CoAuCu4Sn6 (C2/m)

The starting structure is that of SnCu (P6_3/mmc), with 1/6 of the Cu replaced by Au and 1/6 of the Cu replaced by Co in one ordered arrangement.

We optimised the atoms and lattice with plane-wave r2SCAN in our DFT code, keeping the symmetry. We then ran the hybrid HSE06 (our DFT code) on the result. For comparison we relaxed it with PBEsol (our DFT code) and the machine-learned potential SevenNet-0.

Computing times, on virtual CPUs of a shared AMD EPYC server
Method | k-points | One run
r2SCAN (our DFT code) | 8×8×4 | 93 s on 2 CPUs
r2SCAN (VASP) | 8×8×4 | not given
PBEsol (our DFT code) | 8×8×4 | 2 min on 1 CPU
r2SCAN (our DFT code, second run) | 8×8×4 | 53 s on 2 CPUs
HSE06 (our DFT code) | 8×8×4 | 63 s on 16 CPUs
HSE12 (our DFT code) | 8×8×4 | 67 s on 16 CPUs
SevenNet-0 | n/a | under 1 s on 1 CPU
One run is the wall time to compute the 12-atom cell from scratch, at fixed geometry with those k-points, plus any analysis of its bands, orbitals and charges, which differs between methods.

The properties listed below are for a state with no moment on Co. HSE06 tends to make a metal's bands too wide and its moments too large, so a GGA is often nearer to measurement. The density of states is a broadened average over interpolated bands, and can be 20% or more from the value at the Fermi level itself.

The crystal is monoclinic (C2/m). Its primitive cell in POSCAR format:
CoAuCu4Sn6
1.0
6.271 -2.0596 0.0578
6.271 2.0596 0.0578
0.0076 0 8.7644
Co Cu Sn Au
1 4 6 1
Direct
0 0 0
0.828 0.828 0.8424
0.6726 0.6726 0.669
0.172 0.172 0.1576
0.3274 0.3274 0.331
0.6268 0.6268 0.9758
0.028 0.028 0.7151
0.972 0.972 0.2849
0.3732 0.3732 0.0242
0.3013 0.3013 0.6441
0.6987 0.6987 0.3559
0.5 0.5 0.5

Property | r2SCAN | HSE06 | PBEsol | SevenNet-0
Formation energy (eV/atom) | −0.007 | n/a | −0.105 | −0.073
Volume per atom (Å³) | 18.87 | n/a | 18.55 | 19.71
Bulk modulus (GPa) | n/a | n/a | 102 | 84
Density of states within 0.4 eV of E_F (states/eV per atom) | 0.38 | 0.30 | 0.41 | n/a
Shear modulus (GPa) | n/a | n/a | 46 | 21
Debye temperature from elasticity (K) | n/a | n/a | 281 | 194

It has no band gap in r2SCAN. It has none in HSE06 or HSE12 either.

At 0 K, PBEsol finds no imaginary vibration at the zone centre.